ZrCuAl4 (Cmme)

ZrCuAl4 was built from TiCuAl4 (Cmme; itself made from Al2Cu by substitution) by replacing Ti by Zr.

How was it computed?
PBEsol: plane-wave DFT, gave the structure
PET-MAD-S 1.6: machine-learned potential, relaxed for itself

Computing times, on virtual CPUs of a shared Intel Xeon (Granite Rapids) server
Method | k-points | Work | Runs | Total CPU time
PBEsol | 8×8×4 | 3 cells of 12 atoms, relaxed | 21 | 9.1 min
r2SCAN+SOC | 8×8×4 | 3 cells of 12 atoms, fixed geometry | 11 | 52 min
PET-MAD-S 1.6 | n/a | 3 cells of 12 atoms, relaxed, with phonons and elastic constants | 134 | 2.3 min
This crystal was computed as one of a series. A total includes any relaxation, mostly from another method's geometry, and further runs for band edges, spin states, other properties or references, whose cells and meshes can differ.

A machine-learned potential finds that this structure, once disturbed, distorts and gains at least 164 meV per atom. The density of states is a broadened average over interpolated bands, and can be 20% or more from the value at the Fermi level itself.

Where are the atoms?
The crystal is orthorhombic (Cmme). Its primitive cell in POSCAR format:
ZrCuAl4
1.0
2.6155 -4.0229 0
2.6155 4.0229 0
0 0 9.7349
Al Zr Cu
8 2 2
Direct
0.9263 0.0737 0.7227
0.25 0.75 0.5606
0.25 0.75 0.8316
0.5737 0.4263 0.7227
0.4263 0.5737 0.2773
0.75 0.25 0.1684
0.75 0.25 0.4394
0.0737 0.9263 0.2773
0.75 0.75 0
0.25 0.25 0
0.25 0.25 0.5
0.75 0.75 0.5

What does the calculation predict?
Method | Formation energy (eV/atom) | Volume per atom (Å³) | Bulk modulus (GPa) | Density of states within 0.4 eV of E_F (states/eV per atom)
PBEsol | −0.038 | 17.07 | n/a | 0.55
PET-MAD-S 1.6 | −0.057 | 17.23 | 90 | n/a

It has no band gap in PBEsol, and the states at the Fermi level are mainly Al p and Zr d. The force field EAM disagrees on the volume per atom, giving 18.63 Å³.

What is known of its stability?
At 0 K, PET-MAD-S 1.6 finds it unstable, with imaginary vibration in a supercell of 48 atoms (down to 31i cm⁻¹).